Relaxed structures: AcLaTl2Se4

In AcLaTl2Se4, a fraction x of the Se atoms was replaced by S. Every composition used one cell of 8 atoms with 4 of these sites, and the atoms and the lattice relaxed.

AcLaTl2Se4 (P2/m), relaxed in SG4 (VASP):
{"group": "P2/m", "cell": {"a": 7.649, "b": 4.416, "c": 7.941, "beta": 108.72}, "sites": [["Ac", "1g", 0.5, 0, 0.5], ["La", "1f", 0, 0.5, 0.5], ["Se", "2m", 0.2317, 0, 0.7166], ["Se", "2n", 0.2523, 0.5, 0.2794], ["Tl", "1a", 0, 0, 0], ["Tl", "1e", 0.5, 0.5, 0]]}

AcLaTl2Se4 (P2/m), relaxed in HSE12s (our DFT code):
{"group": "P2/m", "cell": {"a": 7.775, "b": 4.488, "c": 8.115, "beta": 108.61}, "sites": [["Ac", "1g", 0.5, 0, 0.5], ["La", "1f", 0, 0.5, 0.5], ["Se", "2m", 0.2312, 0, 0.713], ["Se", "2n", 0.2544, 0.5, 0.2837], ["Tl", "1a", 0, 0, 0], ["Tl", "1e", 0.5, 0.5, 0]]}

AcLaTl2Se3S (Pm), relaxed in PBEsol (our DFT code):
{"group": "Pm", "cell": {"a": 7.616, "b": 4.395, "c": 7.873, "beta": 108.52}, "sites": [["Ac", "1a", 0.4982, 0, 0.5083], ["La", "1b", 0.0041, 0.5, 0.5044], ["S", "1a", 0.2201, 0, 0.6949], ["Se", "1a", 0.7629, 0, 0.2786], ["Se", "1b", 0.2556, 0.5, 0.2797], ["Se", "1b", 0.7506, 0.5, 0.7275], ["Tl", "1a", 0.0078, 0, 0.9993], ["Tl", "1b", 0.5007, 0.5, 0.0074]]}

AcLaTl2Se3S (Pm), relaxed in r2SCAN (our DFT code):
{"group": "Pm", "cell": {"a": 7.722, "b": 4.457, "c": 8.04, "beta": 108.37}, "sites": [["Ac", "1a", 0.4979, 0, 0.508], ["La", "1b", 0.004, 0.5, 0.5039], ["S", "1a", 0.2192, 0, 0.692], ["Se", "1a", 0.763, 0, 0.2809], ["Se", "1b", 0.257, 0.5, 0.2826], ["Se", "1b", 0.749, 0.5, 0.7243], ["Tl", "1a", 0.0077, 0, 0.9988], ["Tl", "1b", 0.5021, 0.5, 0.0096]]}

AcLaTl2Se3S (Pm), relaxed in SG4 (VASP):
{"group": "Pm", "cell": {"a": 7.596, "b": 4.383, "c": 7.886, "beta": 108.41}, "sites": [["Ac", "1a", 0.4982, 0, 0.5084], ["La", "1b", 0.004, 0.5, 0.5043], ["S", "1a", 0.2195, 0, 0.6939], ["Se", "1a", 0.763, 0, 0.2787], ["Se", "1b", 0.2557, 0.5, 0.28], ["Se", "1b", 0.7507, 0.5, 0.7276], ["Tl", "1a", 0.0081, 0, 0.9992], ["Tl", "1b", 0.5008, 0.5, 0.008]]}

AcLaTl2Se2S2 (P2/m), relaxed in PBEsol (our DFT code):
{"group": "P2/m", "cell": {"a": 7.565, "b": 4.366, "c": 7.828, "beta": 109.19}, "sites": [["Ac", "1g", 0.5, 0, 0.5], ["La", "1f", 0, 0.5, 0.5], ["S", "2n", 0.2552, 0.5, 0.2956], ["Se", "2m", 0.2342, 0, 0.7237], ["Tl", "1a", 0, 0, 0], ["Tl", "1e", 0.5, 0.5, 0]]}

AcLaTl2Se2S2 (P2/m), relaxed in SG4 (VASP):
{"group": "P2/m", "cell": {"a": 7.545, "b": 4.355, "c": 7.841, "beta": 109.12}, "sites": [["Ac", "1g", 0.5, 0, 0.5], ["La", "1f", 0, 0.5, 0.5], ["S", "2n", 0.2553, 0.5, 0.2962], ["Se", "2m", 0.2341, 0, 0.7236], ["Tl", "1a", 0, 0, 0], ["Tl", "1e", 0.5, 0.5, 0]]}

AcLaTl2Se2S2 (P2/m), relaxed in HSE12s (our DFT code):
{"group": "P2/m", "cell": {"a": 7.658, "b": 4.419, "c": 8.021, "beta": 108.98}, "sites": [["Ac", "1g", 0.5, 0, 0.5], ["La", "1f", 0, 0.5, 0.5], ["S", "2n", 0.257, 0.5, 0.3006], ["Se", "2m", 0.2338, 0, 0.7209], ["Tl", "1a", 0, 0, 0], ["Tl", "1e", 0.5, 0.5, 0]]}

AcLaTl2SeS3 (Pm), relaxed in PBEsol (our DFT code):
{"group": "Pm", "cell": {"a": 7.503, "b": 4.337, "c": 7.736, "beta": 109.03}, "sites": [["Ac", "1a", 0.4987, 0, 0.4898], ["La", "1b", 0.9958, 0.5, 0.4971], ["S", "1a", 0.7768, 0, 0.297], ["S", "1b", 0.2495, 0.5, 0.2866], ["S", "1b", 0.7391, 0.5, 0.7042], ["Se", "1a", 0.2398, 0, 0.7299], ["Tl", "1a", 0.9911, 0, 0.0003], ["Tl", "1b", 0.5094, 0.5, 0.9952]]}

AcLaTl2SeS3 (Pm), relaxed in r2SCAN (our DFT code):
{"group": "Pm", "cell": {"a": 7.602, "b": 4.394, "c": 7.904, "beta": 108.86}, "sites": [["Ac", "1a", 0.499, 0, 0.4905], ["La", "1b", 0.9956, 0.5, 0.4971], ["S", "1a", 0.777, 0, 0.2991], ["S", "1b", 0.2507, 0.5, 0.2894], ["S", "1b", 0.7382, 0.5, 0.7019], ["Se", "1a", 0.2391, 0, 0.7275], ["Tl", "1a", 0.9919, 0, 0.0008], ["Tl", "1b", 0.5085, 0.5, 0.9938]]}

AcLaTl2SeS3 (Pm), relaxed in SG4 (VASP):
{"group": "Pm", "cell": {"a": 7.484, "b": 4.326, "c": 7.746, "beta": 108.97}, "sites": [["Ac", "1a", 0.4983, 0, 0.4893], ["La", "1b", 0.9958, 0.5, 0.4975], ["S", "1a", 0.7774, 0, 0.298], ["S", "1b", 0.2489, 0.5, 0.2869], ["S", "1b", 0.7384, 0.5, 0.7032], ["Se", "1a", 0.24, 0, 0.7301], ["Tl", "1a", 0.9905, 0, 0.0004], ["Tl", "1b", 0.5107, 0.5, 0.9946]]}

AcLaTl2S4 (P2/m), relaxed in PBEsol (our DFT code):
{"group": "P2/m", "cell": {"a": 7.45, "b": 4.3, "c": 7.661, "beta": 108.9}, "sites": [["Ac", "1g", 0.5, 0, 0.5], ["La", "1f", 0, 0.5, 0.5], ["S", "2m", 0.2295, 0, 0.7097], ["S", "2n", 0.2548, 0.5, 0.2868], ["Tl", "1a", 0, 0, 0], ["Tl", "1e", 0.5, 0.5, 0]]}

AcLaTl2S4 (P2/m), relaxed in r2SCAN (our DFT code):
{"group": "P2/m", "cell": {"a": 7.546, "b": 4.356, "c": 7.826, "beta": 108.74}, "sites": [["Ac", "1g", 0.5, 0, 0.5], ["La", "1f", 0, 0.5, 0.5], ["S", "2m", 0.2292, 0, 0.7077], ["S", "2n", 0.2559, 0.5, 0.2891], ["Tl", "1a", 0, 0, 0], ["Tl", "1e", 0.5, 0.5, 0]]}

AcLaTl2S4 (P2/m), relaxed in SG4 (VASP):
{"group": "P2/m", "cell": {"a": 7.431, "b": 4.29, "c": 7.67, "beta": 108.83}, "sites": [["Ac", "1g", 0.5, 0, 0.5], ["La", "1f", 0, 0.5, 0.5], ["S", "2m", 0.2292, 0, 0.7091], ["S", "2n", 0.2549, 0.5, 0.2873], ["Tl", "1a", 0, 0, 0], ["Tl", "1e", 0.5, 0.5, 0]]}

AcLaTl2S4 (P2/m), relaxed in HSE12s (our DFT code):
{"group": "P2/m", "cell": {"a": 7.533, "b": 4.347, "c": 7.85, "beta": 108.64}, "sites": [["Ac", "1g", 0.5, 0, 0.5], ["La", "1f", 0, 0.5, 0.5], ["S", "2m", 0.229, 0, 0.7064], ["S", "2n", 0.2566, 0.5, 0.2906], ["Tl", "1a", 0, 0, 0], ["Tl", "1e", 0.5, 0.5, 0]]}
